Computed properties of MgCd2Zn3Se6 (P3m1)

This crystal was modelled from MgCd2Zn3O6 (P3m1; itself made from ZnO by substitution) by replacing O by Se.

Structure relaxed by r2SCAN in our DFT code. Also run on that structure: the hybrid HSE06 (VASP).

Computing times, on virtual CPUs of a shared AMD EPYC server
Method | k-points | One run
r2SCAN (our DFT code) | 7×7×1 | 49 s on 1 CPU
MN15-L (VASP) | 7×7×1 | not given
mBJ (VASP) | 7×7×1 | not given
DSH (VASP) | 4×4×1 | not given
HSE06 (VASP) | 4×4×1 | not given
One run is the wall time to compute the 12-atom cell from scratch, at fixed geometry with those k-points, plus any analysis of its bands, orbitals and charges, which differs between methods. One run of DSH (VASP) leaves out the run for its permittivity.

For the thermal conductivity, force constants were fitted to randomly displaced supercells, with k-meshes of their own, for the phonons' Boltzmann equation with three-phonon, four-phonon and isotope scattering. The crystal is perfect, ordered and at its 0 K volume, and conduction and scattering by electrons are left out. With r2SCAN or PBEsol, half of about 90 measured crystals came within a fifth and nine in ten within a factor of 2, not counting the softest and most anharmonic, for which no value is given. A random alloy can conduct several times less than an ordered one, and tens of times less if its masses differ widely. A learned potential lacks long-range dipole forces, and is typically 10 to 25% from DFT.

The crystal is trigonal (P3m1). Its primitive cell in fractional coordinates:
a, b, c = 4.136, 4.136, 20.501 Å; α, β, γ = 90°, 90°, 120°
Se 0.6667 0.3333 0.2868
Se 0.3333 0.6667 0.1304
Se 0.6667 0.3333 0.6241
Se 0.3333 0.6667 0.4672
Se 0.6667 0.3333 0.9501
Se 0.3333 0.6667 0.7932
Mg 0.3333 0.6667 0.6672
Zn 0.6667 0.3333 0.1672
Zn 0.6667 0.3333 0.5044
Zn 0.6667 0.3333 0.8306
Cd 0.3333 0.6667 0.0013
Cd 0.3333 0.6667 0.338

Method | Band gap (eV) | Formation energy (eV/atom) | Volume per atom (Å³) | Mean lattice thermal conductivity at 300 K (W/(m K))
r2SCAN | 1.41 | −0.895 | 25.31 | 5.70
HSE06 | 1.91 | n/a | n/a | n/a

In r2SCAN the gap is direct; the valence edge is mainly Se p; the conduction edge is mainly Zn s and Se s. Local-orbital LDA in the program GPAW disagrees on the band gap, giving 0.64 eV. PBEsol in our DFT code disagrees on the band gap, giving 0.82 eV.

At 0 K, r2SCAN finds no imaginary vibration at the zone centre, though PBEsol in our DFT code finds a vibration that is very soft or unstable.